Relaxed structures from a DFT study of Fe on Mg's site in MgAl2O4 (Fd-3m)

They can include metastable forms and reference structures, such as a clean host or a free molecule. Learned potentials proposed many of the starting structures, and made any amorphous part.

A periodic cell (Al24FeMg11O48, charge +1, net moment 5 μB), relaxed in HSE06:
84
Lattice="-8.0847 -4.0424 4.0424 -4.0424 4.0424 8.0847 -4.0424 8.0847 -4.0424" pbc="T T T"
Al -4.034 6.028 -2.029
O -5.931 6.186 -1.925
O -10.029 3.962 -0.076
O -4.137 6.19 -0.134
O -5.932 7.982 -0.131
Al -2.047 2.011 0.003
Al -8.054 4.049 0.001
Al -6.051 6.068 -0.011
O -3.934 1.906 0.111
O -6.163 4.16 0.102
O -7.968 5.957 0.103
Mg -7.079 1.009 1.014
Fe -11.115 5.052 1.008
Mg -7.071 9.093 1.006
O -3.935 0.109 1.908
O -10.213 1.9 1.909
O -2.126 1.905 1.905
O -7.973 4.16 1.902
O -6.162 5.958 1.897
Al -2.048 0.003 2.011
Al -4.046 2.021 2.02
Al -6.052 4.042 2.017
Al -8.053 6.06 2.01
O -8.186 -0.132 2.145
O -5.955 2.134 2.127
O -4.147 3.931 2.122
O -12.198 3.962 2.093
O -10.029 6.141 2.093
O -8.208 7.956 2.119
Mg -5.055 -1.007 3.025
Mg -9.092 3.036 3.031
Mg -5.043 7.065 3.029
O -9.977 -0.132 3.937
O -4.151 2.131 3.928
O -5.949 3.938 3.925
O -8.211 6.162 3.911
O -10.004 7.956 3.915
O -8.158 -1.948 3.964
Al -8.079 0.029 4.044
Al -6.061 2.03 4.036
Al -4.041 4.038 4.032
Al -8.088 8.07 4.035
O -7.973 1.918 4.149
Al -12.121 4.049 4.069
O -10.221 4.159 4.15
Al -10.113 6.06 4.069
O -6.176 0.11 4.152
O -12.019 5.956 4.154
O -6.174 8.174 4.153
O -7.972 9.984 4.15
Mg -11.109 1.009 5.044
Mg -7.073 5.052 5.05
Mg -11.117 9.093 5.051
O -7.971 0.11 5.946
O -6.175 1.917 5.948
O -7.97 8.174 5.949
O -12.021 4.16 5.96
O -3.927 4.151 5.953
O -10.225 5.958 5.961
Al -6.068 0.03 6.055
Al -8.087 2.03 6.062
Al -10.105 4.042 6.071
Al -12.133 6.068 6.072
Al -6.056 8.068 6.066
O -9.995 2.134 6.168
O -8.198 3.938 6.173
O -14.047 6.186 6.192
O -5.934 6.158 6.189
O -12.254 7.982 6.191
Mg -9.098 -1.007 7.068
Mg -5.053 3.029 7.069
Mg -9.094 7.065 7.079
O -8.194 2.131 7.971
O -10 3.931 7.976
O -12.256 6.19 7.986
Al -10.102 2.022 8.076
Al -8.091 4.038 8.082
Al -14.151 6.028 8.089
O -10.215 0.109 8.188
O -12.012 1.906 8.189
O -6.169 4.151 8.195
O -10.217 1.905 9.996
Al -10.111 0.003 10.075
Al -12.119 2.011 10.076

A periodic cell (Al24FeMg11O48, net moment 4 μB), relaxed in HSE06:
84
Lattice="-8.0847 -4.0424 4.0424 -4.0424 4.0424 8.0847 -4.0424 8.0847 -4.0424" pbc="T T T"
Al -4.043 6.053 -2.024
Al -6.067 8.077 -2.023
O -5.957 6.163 -1.911
O -9.982 3.907 -0.126
O -4.154 6.164 -0.11
O -5.954 7.97 -0.112
Al -2.024 2.023 -0.001
Al -8.08 4.034 -0.004
Al -6.064 6.06 -0.003
O -3.931 1.91 0.111
O -6.173 4.149 0.109
O -7.974 5.947 0.108
Mg -7.069 1.009 1.008
Fe -11.114 5.051 1.008
Mg -7.073 9.093 1.004
O -3.933 0.108 1.909
O -10.216 1.902 1.908
O -2.132 1.906 1.909
O -7.973 4.152 1.906
O -6.172 5.952 1.907
Al -4.042 2.021 2.022
Al -6.062 4.042 2.019
Al -8.079 6.065 2.017
O -8.195 -0.106 2.126
O -5.952 2.133 2.13
O -12.247 3.908 2.14
O -4.151 3.932 2.13
O -9.982 6.196 2.14
O -8.19 7.979 2.131
Mg -5.056 -1.015 3.035
Mg -9.1 3.034 3.022
Mg -5.05 7.071 3.028
O -8.204 -1.89 3.917
O -9.998 -0.105 3.927
O -4.151 2.133 3.93
O -5.951 3.934 3.929
O -8.194 6.174 3.928
O -9.992 7.978 3.931
Al -8.084 0.008 4.04
Al -6.061 2.026 4.04
Al -12.126 4.036 4.043
Al -4.041 4.042 4.039
Al -10.106 6.064 4.043
Al -8.082 8.081 4.04
O -6.172 0.119 4.148
O -7.974 1.914 4.148
O -10.216 4.151 4.149
O -12.015 5.949 4.149
O -6.171 8.192 4.148
O -7.972 9.987 4.149
Mg -7.073 5.053 5.049
Mg -11.119 9.093 5.049
Mg -11.115 1.01 5.054
O -12.013 4.149 5.949
O -3.928 4.151 5.949
O -10.216 5.952 5.95
O -7.974 0.119 5.952
O -6.171 1.915 5.952
O -7.974 8.192 5.951
Al -6.061 0.009 6.06
Al -8.083 2.026 6.061
Al -10.103 4.042 6.061
Al -12.126 6.06 6.059
Al -6.063 8.08 6.059
O -9.993 2.133 6.171
O -8.194 3.934 6.171
O -14.034 6.164 6.167
O -5.951 6.173 6.171
O -12.234 7.969 6.169
Mg -9.089 -1.015 7.065
Mg -5.045 3.035 7.078
Mg -9.095 7.071 7.073
O -8.193 2.133 7.97
O -9.993 3.932 7.972
O -12.232 6.163 7.968
Al -10.101 2.02 8.081
Al -8.084 4.042 8.082
Al -14.145 6.053 8.081
O -10.213 0.108 8.189
O -12.011 1.91 8.191
O -6.174 4.153 8.195
O -10.213 1.907 9.991
Al -10.103 -0.007 10.098
Al -12.124 2.022 10.099

A periodic cell (Al24FeMg11O48, charge -1, net moment 3 μB), relaxed in HSE06:
84
Lattice="-8.0847 -4.0424 4.0424 -4.0424 4.0424 8.0847 -4.0424 8.0847 -4.0424" pbc="T T T"
Al -4.046 6.072 -2.021
Al -6.06 8.075 -2.013
O -5.973 6.154 -1.901
O -9.938 3.876 -0.171
O -4.165 6.154 -0.091
O -5.972 7.962 -0.091
Al -2.014 2.025 -0.006
Al -8.09 4.035 -0.007
Al -6.068 6.058 0.004
O -3.937 1.906 0.111
O -6.173 4.143 0.113
O -7.968 5.946 0.113
Mg -7.063 1.009 1.003
Fe -11.111 5.052 1.006
Mg -7.076 9.098 1.005
O -3.945 0.1 1.916
O -10.217 1.906 1.905
O -2.148 1.906 1.91
O -7.963 4.147 1.911
O -6.174 5.947 1.917
Al -4.045 2.014 2.022
Al -6.065 4.041 2.019
Al -8.092 6.066 2.024
Al -10.096 8.08 2.027
O -8.2 -0.091 2.108
O -5.951 2.13 2.13
O -4.154 3.929 2.131
O -8.175 7.994 2.139
O -12.293 3.877 2.183
O -9.94 6.228 2.182
Mg -9.115 3.047 3.007
Mg -5.054 7.077 3.03
Mg -5.076 -1.037 3.056
O -8.249 -1.859 3.876
O -10.016 -0.091 3.922
O -4.153 2.131 3.928
O -5.951 3.93 3.93
O -8.175 6.184 3.947
O -9.984 7.994 3.948
Al -8.091 -0.005 4.033
Al -6.064 2.025 4.042
Al -12.129 4.035 4.032
Al -4.037 4.038 4.036
Al -10.099 6.065 4.03
Al -8.079 8.091 4.043
O -7.976 1.921 4.146
O -6.169 8.201 4.147
O -6.175 0.127 4.152
O -10.211 4.147 4.159
O -12.009 5.946 4.155
O -7.971 9.993 4.151
Mg -7.074 5.046 5.049
Mg -11.117 9.098 5.047
Mg -11.12 1.01 5.059
O -7.971 0.127 5.948
O -12.009 4.143 5.949
O -3.926 4.151 5.934
O -10.205 5.947 5.947
O -6.168 1.923 5.955
O -7.976 8.2 5.953
Al -8.081 2.025 6.059
Al -10.104 4.04 6.057
Al -12.118 6.057 6.055
O -14.022 6.153 6.149
O -12.214 7.961 6.15
Al -14.136 8.074 6.063
Al -6.067 8.09 6.056
O -9.993 2.13 6.172
O -8.194 3.93 6.172
O -5.972 6.182 6.151
Mg -9.067 -1.037 7.047
Mg -5.029 3.055 7.094
Mg -9.093 7.077 7.068
O -8.195 2.131 7.969
O -9.992 3.928 7.968
O -12.213 6.153 7.957
Al -10.101 2.014 8.077
Al -8.086 4.038 8.087
Al -14.142 6.071 8.076
O -10.207 0.1 8.179
O -12.012 1.906 8.187
O -6.189 4.15 8.196
O -10.213 1.905 9.976
Al -12.129 2.025 10.11

A periodic cell (Al24FeMg11O48, charge +4, net moment 2 μB), relaxed in HSE06:
84
Lattice="-8.0847 -4.0424 4.0424 -4.0424 4.0424 8.0847 -4.0424 8.0847 -4.0424" pbc="T T T"
Al -4.017 5.889 -2.036
O -5.872 6.217 -1.958
O -4.088 6.24 -0.19
O -5.879 8.009 -0.179
Al -2.152 1.982 0.023
Al -7.943 4.073 0.008
Al -6.009 6.089 -0.037
O -3.969 1.887 0.129
O -10.161 4.09 0.074
O -6.113 4.19 0.082
O -7.94 5.972 0.089
Mg -7.09 1.009 1.037
Fe -11.111 5.042 1.011
Mg -7.075 9.098 0.993
O -3.982 0.101 1.918
O -10.21 1.846 1.913
O -2.132 1.881 1.899
O -7.957 4.192 1.877
O -10.173 6 1.949
O -6.106 5.979 1.861
Al -2.162 0.003 2.003
Al -4.077 2.02 2.03
Al -6.014 4.049 2.011
O -12.049 4.091 1.961
Al -7.935 6.061 1.984
O -5.971 2.155 2.123
O -4.132 3.925 2.095
O -8.253 7.913 2.088
O -8.158 -0.195 2.196
Mg -5.094 -1.009 3.035
Mg -9.109 3.079 3.014
Mg -5.014 7.037 3.028
O -4.155 2.134 3.925
O -5.935 3.977 3.904
O -8.267 6.124 3.856
O -10.035 7.913 3.87
O -9.927 -0.195 3.964
Al -6.06 2.086 4.024
Al -4.033 4.028 3.992
Al -8.104 8.014 4.019
O -8.013 -2.101 4.109
Al -8.072 0.159 4.051
O -7.98 1.985 4.143
O -6.193 0.141 4.162
Al -12.115 4.073 4.179
O -10.245 4.192 4.165
O -12.034 5.973 4.182
Al -10.138 6.061 4.188
O -6.176 8.088 4.163
O -7.965 9.931 4.158
Mg -11.086 1.009 5.032
Mg -11.129 9.098 5.048
Mg -7.072 5.047 5.05
O -7.96 0.141 5.929
O -6.179 1.985 5.944
O -3.906 4.147 5.943
O -7.959 8.087 5.947
Al -6.08 0.165 6.042
O -12.04 4.19 6.009
O -10.262 5.978 6.017
Al -8.099 2.087 6.063
Al -10.112 4.049 6.109
Al -12.16 6.089 6.114
Al -6.034 8 6.089
O -9.999 2.155 6.151
O -8.218 3.978 6.188
O -5.877 6.102 6.245
O -12.301 8.009 6.243
O -14.081 6.217 6.251
Mg -9.087 -1.009 7.029
Mg -5.037 3.048 7.086
Mg -9.094 7.037 7.108
Al -10.092 2.02 8.046
O -8.198 2.134 7.967
O -10.027 3.926 7.991
O -12.313 6.24 8.035
O -10.205 0.101 8.14
Al -8.13 4.028 8.089
Al -14.158 5.889 8.106
O -11.993 1.887 8.153
O -6.179 4.147 8.216
Al -10.119 0.003 9.961
O -10.223 1.88 9.99
Al -12.099 1.982 9.97

A periodic cell (Al24FeMg11O48, charge -2, net moment 2 μB), relaxed in HSE06:
84
Lattice="-8.0847 -4.0424 4.0424 -4.0424 4.0424 8.0847 -4.0424 8.0847 -4.0424" pbc="T T T"
Al -4.025 6.09 -2.003
Al -6.095 8.044 -1.998
O -5.969 6.136 -1.878
O -9.955 3.888 -0.16
O -4.142 6.149 -0.082
O -5.973 7.959 -0.084
Al -2.07 1.904 -0.019
Al -8.117 4.05 -0.004
Al -6.066 6.058 0.004
O -3.983 1.885 0.11
O -6.188 4.15 0.109
O -7.965 5.958 0.119
Fe -11.271 5.719 0.851
Mg -7.089 9.13 0.987
Mg -7.095 0.975 1.057
O -2.195 1.851 1.905
O -7.974 4.168 1.914
O -6.176 5.956 1.911
O -4.048 0.076 1.976
O -10.171 1.873 1.953
Al -4.081 1.977 2.016
Al -6.071 4.044 2
Al -8.091 6.086 2.017
Al -10.072 -0.033 2.051
O -5.982 2.151 2.126
O -4.158 3.923 2.071
O -8.145 -0.22 2.206
O -12.281 3.888 2.166
O -9.952 6.259 2.17
O -8.142 8.018 2.172
Mg -9.098 3.06 3.025
Mg -5.054 7.083 3.013
Mg -5.219 -1.085 3.145
O -8.475 -2.69 3.647
O -4.134 2.153 3.877
O -5.936 3.968 3.893
Al -3.971 4.015 3.948
O -8.187 6.19 3.936
O -9.916 -0.22 3.978
Al -12.127 4.049 4.004
Al -10.106 6.086 4.031
O -9.951 8.017 3.98
Al -6.032 2.108 4.083
O -10.209 4.167 4.149
Al -8.05 8.106 4.073
Al -7.958 -0.028 4.164
O -6.047 0.294 4.233
O -7.95 1.954 4.173
O -12.004 5.957 4.156
O -6.136 8.203 4.174
O -7.94 10.007 4.183
Mg -11.065 0.974 5.028
Mg -7.101 5.029 5.021
Mg -11.137 9.129 5.034
O -3.86 4.027 5.765
O -12.013 4.15 5.933
O -10.211 5.956 5.946
O -6.104 2.067 6.019
Al -14.122 8.046 6.025
O -7.948 8.204 5.986
Al -6 0.123 6.123
O -7.89 0.294 6.075
Al -8.039 2.108 6.091
O -9.997 2.15 6.141
Al -10.122 4.044 6.052
Al -12.117 6.057 6.055
O -6.026 6.184 6.096
O -8.229 3.968 6.186
O -14 6.138 6.155
O -12.208 7.958 6.15
Mg -8.977 -1.086 6.902
Mg -9.108 7.083 7.069
Mg -4.921 3.269 7.203
Al -10.107 1.977 8.042
O -8.246 2.152 7.989
O -10.053 3.923 7.965
O -12.206 6.15 7.979
O -10.145 0.075 8.073
O -12.013 1.886 8.139
Al -14.126 6.089 8.099
Al -8.176 4.014 8.151
O -6.359 4.028 8.264
O -10.217 1.853 9.928
Al -12.14 1.904 10.052

A periodic cell (Al24FeMg11O48, charge -4, net moment 2 μB), relaxed in HSE06:
84
Lattice="-8.0847 -4.0424 4.0424 -4.0424 4.0424 8.0847 -4.0424 8.0847 -4.0424" pbc="T T T"
Al -4.053 6.077 -2.034
Al -6.105 8.043 -1.982
O -5.982 6.111 -1.918
O -9.936 3.862 -0.19
O -4.168 6.12 -0.095
O -6.005 7.924 -0.074
Al -1.995 1.919 0.024
Al -8.079 4.002 -0.043
O -6.115 4.136 0.031
Al -6.074 6.024 -0.03
O -3.938 1.91 0.142
O -7.94 5.888 0.082
Fe -11.123 5.925 1
Mg -7.156 9.087 0.992
Mg -7.095 1.046 1.119
O -7.794 4.026 1.816
O -10.209 1.895 1.913
O -2.168 1.861 1.936
Al -5.976 4.051 1.936
O -6.165 5.941 1.877
Al -10.088 -0.022 2.034
O -4.031 0.096 2.031
Al -4.034 2.002 2.048
Al -8.107 5.944 1.999
O -5.892 2.206 2.091
O -4.078 3.972 2.069
O -8.242 7.889 2.111
O -8.179 -0.178 2.176
O -12.313 3.862 2.186
O -9.765 5.325 2.357
Mg -9.228 3.307 2.895
Mg -5.086 7.031 3.061
Mg -5.284 -1.064 3.266
O -8.428 -2.748 3.695
O -5.876 4.07 3.849
O -9.946 -0.178 3.944
O -4.099 2.214 3.893
O -10.012 7.889 3.88
Al -12.166 4.001 4.044
Al -3.916 4.054 3.95
Al -10.123 5.944 4.016
O -8.144 6.171 3.978
Al -8.108 8.056 4.015
Al -7.975 0.056 4.147
O -6.082 0.517 4.115
O -8.011 2.153 4.111
Al -6.064 2.261 4.081
O -6.18 8.199 4.149
O -7.992 9.979 4.131
O -12.04 5.888 4.182
O -10.306 4.026 4.328
Mg -11.003 1.046 5.028
Mg -11.131 9.087 4.967
Mg -7.063 5.012 5.059
O -3.824 4.047 5.763
Al -6.18 -0.052 5.942
O -7.973 8.199 5.942
O -8.008 0.517 6.041
O -6.154 2.281 5.969
O -12.091 4.136 6.008
O -10.245 5.941 5.957
Al -12.152 6.024 6.049
Al -14.105 8.043 6.018
Al -8.042 2.261 6.058
Al -10.186 4.051 6.147
O -14.041 6.111 6.14
O -5.999 6.188 6.123
O -12.197 7.924 6.117
O -10.032 2.206 6.231
O -8.274 4.07 6.246
Mg -8.857 -1.064 6.838
Mg -9.062 7.031 7.037
Mg -4.919 3.335 7.203
O -8.23 2.214 8.024
O -10.054 3.972 8.044
O -12.217 6.12 7.955
O -10.091 0.096 8.091
Al -10.074 2.002 8.088
Al -14.156 6.077 8.069
O -11.98 1.909 8.184
Al -8.172 4.054 8.206
O -6.359 4.047 8.299
O -10.186 1.861 9.955
Al -12.098 1.919 10.128

A periodic cell (Al24FeMg11O48, charge -3, net moment 1 μB), relaxed in HSE06:
84
Lattice="-8.0847 -4.0424 4.0424 -4.0424 4.0424 8.0847 -4.0424 8.0847 -4.0424" pbc="T T T"
Al -4.027 6.096 -2.008
Al -6.13 8.033 -1.987
O -5.976 6.125 -1.872
O -9.958 3.89 -0.177
O -4.148 6.154 -0.084
O -5.982 7.953 -0.077
Al -2.028 1.905 0.022
Al -8.126 4.056 -0.01
Al -6.075 6.057 0.006
O -3.992 1.879 0.118
O -6.193 4.15 0.106
O -7.971 5.959 0.119
Mg -7.107 9.139 0.975
Mg -7.099 0.975 1.059
O -2.252 1.821 1.933
O -10.173 1.882 1.95
O -7.982 4.169 1.914
O -6.181 5.959 1.911
O -4.102 0.06 1.991
Al -4.109 1.963 2.021
Al -6.076 4.048 2.001
Al -8.1 6.089 2.016
Al -10.056 -0.037 2.067
O -5.998 2.162 2.126
O -4.171 3.929 2.056
Al -10.027 8.224 2.095
O -8.156 -0.215 2.174
O -12.298 3.891 2.164
O -9.952 6.276 2.17
O -8.124 8.02 2.191
Mg -9.085 3.044 3.037
Mg -5.052 7.082 3.024
Mg -5.322 -1.118 3.186
O -8.497 -2.82 3.625
O -4.139 2.17 3.869
O -5.939 3.985 3.887
Al -3.957 4.019 3.93
O -8.183 6.188 3.94
O -9.948 -0.215 3.967
Al -12.133 4.055 3.996
Al -10.106 6.089 4.023
O -9.932 8.02 3.998
Al -6.034 2.131 4.106
O -10.209 4.169 4.141
Al -8.04 8.109 4.082
Al -7.896 -0.145 4.226
O -7.935 1.963 4.188
O -12.004 5.958 4.151
O -6.136 8.21 4.176
O -7.941 10.013 4.182
O -5.979 0.348 4.285
Fe -7.251 -2.336 4.871
Mg -11.063 0.974 5.024
Mg -7.087 5.038 5.035
Mg -11.148 9.138 5.015
O -3.827 4.003 5.735
O -12.016 4.15 5.929
O -10.211 5.959 5.942
O -6.086 2.128 6.037
Al -10.122 4.048 6.046
Al -12.116 6.057 6.047
Al -14.111 8.033 5.992
O -7.946 8.211 5.987
O -7.838 0.347 6.143
Al -8.017 2.131 6.089
O -9.996 2.162 6.124
O -13.994 6.126 6.147
O -6.018 6.186 6.104
O -12.2 7.953 6.14
O -8.235 3.985 6.184
Mg -8.937 -1.119 6.799
Mg -9.099 7.081 7.071
Mg -4.91 3.309 7.213
O -10.13 0.059 8.02
Al -10.102 1.963 8.014
O -8.254 2.17 7.983
O -10.066 3.929 7.952
O -12.206 6.154 7.974
O -12.005 1.879 8.13
Al -14.13 6.095 8.096
Al -8.192 4.018 8.165
O -6.388 4.004 8.296
O -10.189 1.822 9.871
Al -12.101 1.905 10.094

A periodic cell (Al24FeMg11O48, charge +4, net moment 2 μB), relaxed in DD-RSH-CAM:
84
Lattice="-8.0847 -4.0424 4.0424 -4.0424 4.0424 8.0847 -4.0424 8.0847 -4.0424" pbc="T T T"
Al -4.026 6.02 -2.035
O -5.934 6.174 -1.877
O -10.025 3.94 -0.085
Al -8.037 3.951 -0.097
O -4.127 6.165 -0.14
O -5.937 7.944 -0.116
Al -2.04 1.905 0.032
Al -5.987 6.037 0.008
O -3.915 1.893 0.131
O -6.169 4.15 0.1
O -8.028 5.853 0.21
Mg -7.078 1.003 1.02
Fe -11.101 5.046 1.022
Mg -7.07 9.124 0.975
O -8.029 4.267 1.822
O -3.929 0.098 1.924
O -10.199 1.838 1.874
O -2.12 1.888 1.916
O -6.168 5.954 1.895
Al -2.05 -0.014 2.034
Al -4.045 2.019 2.029
Al -5.982 4.058 2.001
O -5.983 2.174 2.122
O -12.185 3.932 2.105
O -4.149 3.936 2.137
Al -8.032 6.168 2.085
O -8.218 7.986 2.118
O -8.259 -0.111 2.195
O -10.044 6.198 2.172
Mg -5.089 -0.996 2.991
Mg -9.124 2.933 3.031
Mg -4.998 7.058 2.988
O -4.182 2.153 3.919
O -5.99 3.97 3.898
O -8.275 6.23 3.934
O -9.969 8.276 3.882
O -8.15 -1.951 3.966
Al -6.067 2.075 4.02
Al -4.049 4.049 4.042
Al -10.105 5.828 4.049
Al -8.022 8.119 4.014
Al -7.997 0.02 4.051
O -6.158 0.11 4.128
O -7.962 1.898 4.145
Al -12.135 4.013 4.057
O -10.213 4.062 4.136
O -11.968 5.939 4.128
O -6.163 8.177 4.052
O -7.964 9.979 4.147
O -9.935 -0.182 4.23
Mg -11.176 1.095 5.148
Mg -7.081 5.068 5.084
Mg -11.219 9.211 5.141
Al -6.035 8.05 5.837
O -7.957 0.109 5.932
O -6.183 1.909 5.938
O -11.994 4.155 5.924
O -3.948 4.163 5.948
O -10.21 5.952 5.897
O -7.92 8.168 5.923
Al -6.067 0.05 5.963
Al -12.127 6.046 6.028
Al -8.091 2.038 6.07
Al -10.098 4.019 6.105
O -9.988 2.143 6.194
O -8.205 3.939 6.181
O -14.034 6.195 6.164
O -5.958 6.233 6.246
O -12.255 7.968 6.168
Mg -9.094 -1.001 7.082
Mg -5.058 3.025 7.059
Mg -9.068 7.042 7.062
O -8.218 2.149 7.969
O -10.007 3.934 7.985
Al -14.148 6.063 8.033
O -12.251 6.168 7.96
Al -10.112 2.024 8.087
Al -8.107 4.035 8.09
O -10.231 0.12 8.194
O -12.024 1.918 8.216
O -6.173 4.116 8.216
O -10.229 1.897 10.003
Al -10.133 -0.004 10.059
Al -12.119 1.997 10.1

A periodic cell (Al24FeMg11O48, charge +3, net moment 3 μB), relaxed in DD-RSH-CAM:
84
Lattice="-8.0847 -4.0424 4.0424 -4.0424 4.0424 8.0847 -4.0424 8.0847 -4.0424" pbc="T T T"
Al -2.011 4.021 -2.002
Al -4.028 6.003 -2.011
O -5.918 6.178 -1.916
O -10.317 3.949 -0.109
O -4.128 6.194 -0.125
O -5.94 7.971 -0.123
Al -2.132 2 0.006
Al -7.845 4.035 -0.02
Al -6.02 6.085 -0.01
O -3.95 1.89 0.111
O -6.079 4.162 0.102
O -7.981 5.907 0.091
Mg -7.073 1.012 1.013
Mg -7.08 9.091 1.003
Fe -11.114 5.049 1.237
O -7.983 4.151 1.848
O -3.937 0.108 1.904
O -10.198 1.891 1.899
O -2.119 1.893 1.892
O -6.173 5.933 1.878
Al -2.068 -0.014 2.021
Al -4.059 2.007 2.019
Al -6.019 4.037 2.027
Al -8.038 6.056 2.009
O -5.954 2.139 2.131
O -12.219 3.938 2.149
O -4.135 3.91 2.109
O -9.993 6.151 2.132
O -8.205 7.947 2.126
O -8.17 -0.18 2.17
Mg -5.063 -1.012 3.016
Mg -9.084 3.047 3.038
Mg -5.059 7.063 2.968
O -9.957 -0.149 3.928
O -4.15 2.136 3.922
O -5.934 3.939 3.915
O -8.202 6.158 3.917
O -9.99 7.963 3.921
Al -8.07 0.129 4.039
Al -6.045 2.037 4.036
Al -4.04 4.018 3.976
Al -8.086 8.046 4.035
Al -12.129 4.048 4.093
O -10.228 4.184 4.148
Al -10.102 6.077 4.101
O -8.205 -1.911 4.241
O -6.183 0.117 4.153
O -7.96 1.947 4.152
O -12.021 5.971 4.154
O -6.153 8.14 4.163
O -7.938 9.991 4.159
Mg -11.099 1.007 5.042
Mg -7.062 5.043 5.053
Mg -11.118 9.1 5.053
O -7.96 0.09 5.921
O -6.181 1.921 5.944
O -3.932 4.192 5.948
O -7.941 8.164 5.941
O -12.024 4.184 5.959
O -10.251 5.976 5.969
Al -6.055 0.055 6.059
O -9.974 2.147 6.148
Al -8.078 2.062 6.061
Al -10.106 4.054 6.065
Al -12.152 6.07 6.057
O -8.2 3.949 6.186
O -5.873 6.138 6.22
O -14.054 6.204 6.203
O -12.307 8.011 6.244
Mg -9.108 -0.996 7.062
Mg -5.059 3.028 7.069
Mg -9.064 7.051 7.054
Al -10.088 2.034 8.024
O -8.203 2.128 7.964
O -10.007 3.925 7.963
O -12.288 6.244 7.995
O -12.008 1.892 8.09
Al -8.101 4.029 8.086
Al -14.141 5.924 8.084
O -10.225 0.124 8.166
O -6.172 4.155 8.205
Al -12.135 2.033 9.859
Al -10.131 0.01 9.988
O -10.27 1.906 9.986

A periodic cell (Al24FeMg11O48, charge +1, net moment 5 μB), relaxed in DD-RSH-CAM:
84
Lattice="-8.0847 -4.0424 4.0424 -4.0424 4.0424 8.0847 -4.0424 8.0847 -4.0424" pbc="T T T"
Al -4.035 6.028 -2.028
O -5.928 6.19 -1.92
O -10.026 3.96 -0.078
O -4.141 6.193 -0.137
O -5.929 7.978 -0.135
Al -2.046 2.012 0.002
Al -8.054 4.048 0.001
Al -6.051 6.067 -0.01
O -3.929 1.903 0.113
O -6.168 4.162 0.106
O -7.966 5.953 0.107
Mg -7.078 1.009 1.013
Fe -11.115 5.052 1.008
Mg -7.071 9.094 1.006
O -3.929 0.114 1.903
O -10.217 1.899 1.905
O -2.128 1.902 1.901
O -7.97 4.163 1.898
O -6.167 5.953 1.894
Al -2.046 0.003 2.011
Al -4.046 2.023 2.019
Al -6.052 4.041 2.018
Al -8.054 6.06 2.011
O -8.19 -0.135 2.148
O -5.95 2.137 2.131
O -4.151 3.928 2.127
O -12.201 3.96 2.096
O -10.026 6.143 2.096
O -8.211 7.953 2.123
Mg -5.051 -1.004 3.021
Mg -9.088 3.033 3.034
Mg -5.044 7.066 3.029
O -9.974 -0.135 3.932
O -4.155 2.134 3.924
O -5.946 3.932 3.922
O -8.214 6.167 3.908
O -10 7.953 3.911
O -8.161 -1.945 3.961
Al -8.079 0.027 4.043
Al -6.06 2.028 4.035
Al -4.042 4.039 4.032
Al -8.088 8.071 4.035
Al -12.121 4.048 4.068
Al -10.112 6.06 4.069
O -6.179 0.111 4.155
O -7.969 1.912 4.154
O -10.224 4.162 4.152
O -12.015 5.953 4.157
O -6.177 8.179 4.156
O -7.968 9.982 4.154
Mg -11.109 1.009 5.044
Mg -7.073 5.051 5.05
Mg -11.117 9.094 5.051
O -7.968 0.111 5.943
O -6.179 1.91 5.944
O -7.966 8.179 5.945
O -12.017 4.163 5.955
O -3.924 4.155 5.951
O -10.228 5.953 5.956
Al -6.067 0.029 6.055
Al -8.087 2.028 6.062
Al -10.105 4.041 6.07
Al -12.132 6.067 6.071
Al -6.056 8.069 6.066
O -9.991 2.137 6.172
O -8.201 3.932 6.176
O -14.043 6.19 6.195
O -5.931 6.164 6.191
O -12.257 7.978 6.194
Mg -9.101 -1.004 7.072
Mg -5.056 3.026 7.066
Mg -9.094 7.066 7.078
O -8.198 2.134 7.968
O -9.995 3.928 7.972
O -12.259 6.193 7.981
Al -10.103 2.023 8.077
Al -8.09 4.039 8.081
Al -14.151 6.028 8.088
O -10.22 0.114 8.194
O -12.009 1.903 8.194
O -6.171 4.155 8.198
O -10.221 1.902 9.994
Al -10.111 0.003 10.076
Al -12.12 2.012 10.076
